Relaxed structures: RuP4

In RuP4, one P atom in 24 (next to 3 P and 1 Ru) was replaced by Ge or Pb. All runs used one cell of 30 atoms, in which the atoms and the lattice relaxed.

RuP4 (P21/c), relaxed in r2SCAN (our DFT code):
{"group": "P2_1/c", "cell": {"a": 4.703, "b": 4.691, "c": 7.122, "beta": 99.51}, "sites": [["P", "4e", 0.215, 0.691, 0.2485], ["P", "4e", 0.3798, 0.1493, 0.5888], ["Ru", "2a", 0, 0, 0]]}

RuP4 (P21/c), relaxed in SOGGA (VASP):
{"group": "P2_1/c", "cell": {"a": 4.639, "b": 4.638, "c": 7.059, "beta": 99.36}, "sites": [["P", "4e", 0.2118, 0.6919, 0.248], ["P", "4e", 0.3776, 0.1525, 0.5873], ["Ru", "2a", 0, 0, 0]]}

Ge substituting for P (next to 3 P and 1 Ru) in RuP4 (P21/c), 1 in 24, relaxed in r2SCAN (our DFT code):
30
Lattice="4.7299 -4.7313 -0.0021 -3.5299 0.0146 -7.0663 5.8482 4.6643 -7.0589" pbc="T T T"
P 5.748 0.869 -12.353
P 3.071 3.208 -12.405
P 4.793 -0.728 -11.217
Ru 1.767 2.35 -10.593
P 3.445 0.679 -9.975
Ge 8.105 0.69 -10.041
P 2.478 -0.919 -8.851
P 7.164 -0.99 -8.768
P 5.148 1.426 -8.815
P 0.443 1.452 -8.819
P 4.189 -1.68 -7.7
P -0.492 -1.647 -7.697
P 4.17 3.009 -7.666
Ru 1.188 0.012 -7.075
Ru 5.861 -0.061 -7.045
Ru -3.509 0.017 -7.048
P 2.871 -3.075 -6.439
P 2.854 1.615 -6.412
P 7.55 1.582 -6.444
P 1.893 -1.462 -5.32
P 6.607 -1.506 -5.301
P -0.128 0.888 -5.324
P 4.569 0.867 -5.264
P -1.074 -0.719 -4.19
P 3.604 -0.734 -4.149
Ru 0.548 -2.309 -3.568
Ru 5.287 -2.407 -3.534
P 2.259 0.676 -2.906
P 1.302 -0.916 -1.776
P 4.034 -3.266 -1.688

Ge substituting for P (next to 3 P and 1 Ru) in RuP4 (P21/c), 1 in 24, relaxed in PBEsol (our DFT code):
30
Lattice="4.692 -4.7003 0.0001 -3.5043 0.015 -7.0372 5.7865 4.6221 -7.0206" pbc="T T T"
P 5.7 0.855 -12.291
P 3.017 3.178 -12.348
P 4.751 -0.745 -11.152
Ru 1.74 2.33 -10.544
Ge 8.026 0.682 -9.999
P 3.398 0.685 -9.937
P 2.434 -0.92 -8.815
P 0.44 1.437 -8.776
P 5.108 1.402 -8.764
P 7.083 -0.999 -8.722
P 4.151 -1.661 -7.657
P -0.486 -1.621 -7.655
P 4.136 2.994 -7.618
Ru 5.802 -0.067 -7.006
Ru -3.486 0.015 -7.019
Ru 1.171 0.009 -7.045
P 2.835 -3.066 -6.415
P 7.47 1.547 -6.416
P 2.82 1.588 -6.387
P 6.535 -1.5 -5.275
P 1.86 -1.449 -5.299
P -0.119 0.886 -5.3
P 4.54 0.859 -5.233
P -1.06 -0.727 -4.168
P 3.577 -0.748 -4.118
Ru 0.537 -2.292 -3.551
Ru 5.237 -2.397 -3.513
P 2.225 0.682 -2.902
P 1.274 -0.916 -1.768
P 4.013 -3.247 -1.672

Ge substituting for P (next to 3 P and 1 Ru) in RuP4 (P21/c), 1 in 24, relaxed in SOGGA (VASP):
30
Lattice="4.6701 -4.6802 0.0019 -3.4899 0.0157 -7.0167 5.7505 4.5961 -6.9945" pbc="T T T"
P 2.991 3.159 -12.309
P 5.666 0.848 -12.249
P 4.72 -0.747 -11.11
Ru 1.726 2.319 -10.51
Ge 7.98 0.673 -9.969
P 3.375 0.682 -9.907
P 2.413 -0.919 -8.787
P 7.041 -1.001 -8.689
P 0.434 1.428 -8.747
P 5.079 1.389 -8.731
P 4.125 -1.653 -7.629
P -0.488 -1.611 -7.628
P 4.111 2.978 -7.587
Ru 5.768 -0.07 -6.979
Ru -3.472 0.014 -6.999
Ru 1.162 0.007 -7.023
P 2.818 -3.055 -6.396
P 7.427 1.532 -6.395
P 2.802 1.576 -6.366
P 6.497 -1.496 -5.256
P 1.846 -1.442 -5.283
P -0.119 0.883 -5.284
P 4.517 0.853 -5.211
P -1.056 -0.727 -4.155
P 3.557 -0.75 -4.099
Ru 5.208 -2.391 -3.5
Ru 0.532 -2.282 -3.539
P 2.211 0.679 -2.895
P 1.264 -0.915 -1.762
P 3.995 -3.235 -1.664

Pb substituting for P (next to 3 P and 1 Ru) in RuP4 (P21/c), 1 in 24, relaxed in r2SCAN (our DFT code):
30
Lattice="4.7991 -4.8002 0.0062 -3.5709 0.0381 -7.0922 5.8764 4.6876 -7.0805" pbc="T T T"
P 3.08 3.202 -12.467
P 5.767 0.872 -12.399
P 4.817 -0.73 -11.25
Ru 1.771 2.354 -10.623
Pb 8.174 0.693 -10.131
P 3.457 0.687 -10.007
P 2.503 -0.919 -8.876
P 5.155 1.434 -8.841
P 0.424 1.477 -8.845
P 7.185 -1.156 -8.703
P 4.215 -1.716 -7.728
P -0.5 -1.643 -7.719
P 4.181 2.999 -7.66
Ru 5.898 -0.114 -7.054
Ru 1.209 0.044 -7.101
Ru 1.274 -4.749 -7.037
P 7.599 1.544 -6.485
P 2.91 -3.107 -6.44
P 2.872 1.613 -6.405
P -0.121 0.917 -5.367
P 6.671 -1.555 -5.305
P 1.912 -1.455 -5.345
P 4.603 0.852 -5.274
P -1.026 -0.778 -4.338
P 3.632 -0.747 -4.153
Ru 0.493 -2.26 -3.612
Ru 5.353 -2.452 -3.524
P 2.278 0.673 -2.91
P 1.307 -0.913 -1.779
P 4.213 -3.255 -1.583

Pb substituting for P (next to 3 P and 1 Ru) in RuP4 (P21/c), 1 in 24, relaxed in PBEsol (our DFT code):
30
Lattice="4.7614 -4.7678 0.0064 -3.5432 0.0378 -7.0543 5.8156 4.6416 -7.035" pbc="T T T"
P 3.023 3.164 -12.399
P 5.722 0.851 -12.323
P 4.786 -0.756 -11.17
Ru 1.745 2.341 -10.565
Pb 8.107 0.671 -10.079
P 3.417 0.693 -9.96
P 2.458 -0.917 -8.832
P 5.121 1.406 -8.777
P 0.419 1.462 -8.794
P 7.106 -1.171 -8.643
P 4.176 -1.695 -7.679
P -0.493 -1.612 -7.666
P 4.159 2.986 -7.6
Ru 1.192 0.039 -7.067
Ru 5.84 -0.119 -7.008
Ru -3.502 0.041 -7.006
P 2.874 -3.097 -6.411
P 7.52 1.504 -6.449
P 2.839 1.588 -6.373
P 6.6 -1.549 -5.271
P 1.879 -1.444 -5.317
P -0.109 0.918 -5.34
P 4.574 0.843 -5.238
P -1.014 -0.786 -4.326
P 3.608 -0.765 -4.119
Ru 0.486 -2.249 -3.586
Ru 5.299 -2.443 -3.504
P 2.239 0.678 -2.905
P 1.278 -0.916 -1.77
P 4.193 -3.23 -1.563

Pb substituting for P (next to 3 P and 1 Ru) in RuP4 (P21/c), 1 in 24, relaxed in SOGGA (VASP):
30
Lattice="4.7392 -4.7474 0.0079 -3.529 0.0375 -7.03 5.7804 4.6158 -7.0047" pbc="T T T"
P 2.995 3.143 -12.354
P 5.689 0.843 -12.273
P 4.757 -0.76 -11.121
Ru 1.73 2.329 -10.526
Pb 8.064 0.661 -10.04
P 3.396 0.69 -9.926
P 2.436 -0.916 -8.8
P 0.412 1.452 -8.761
P 5.093 1.393 -8.737
P 7.065 -1.176 -8.604
P 4.149 -1.688 -7.648
P -0.496 -1.602 -7.634
P 4.137 2.972 -7.564
Ru 5.806 -0.121 -6.978
Ru -3.489 0.038 -6.981
Ru 1.182 0.038 -7.041
P 2.857 -3.085 -6.389
P 7.479 1.489 -6.424
P 2.822 1.577 -6.349
P 1.864 -1.438 -5.298
P -0.109 0.917 -5.321
P 6.563 -1.545 -5.249
P 4.551 0.837 -5.214
P -1.011 -0.785 -4.317
P 3.588 -0.767 -4.097
Ru 0.481 -2.239 -3.57
Ru 5.268 -2.435 -3.49
P 2.224 0.675 -2.898
P 1.267 -0.916 -1.762
P 4.175 -3.216 -1.551
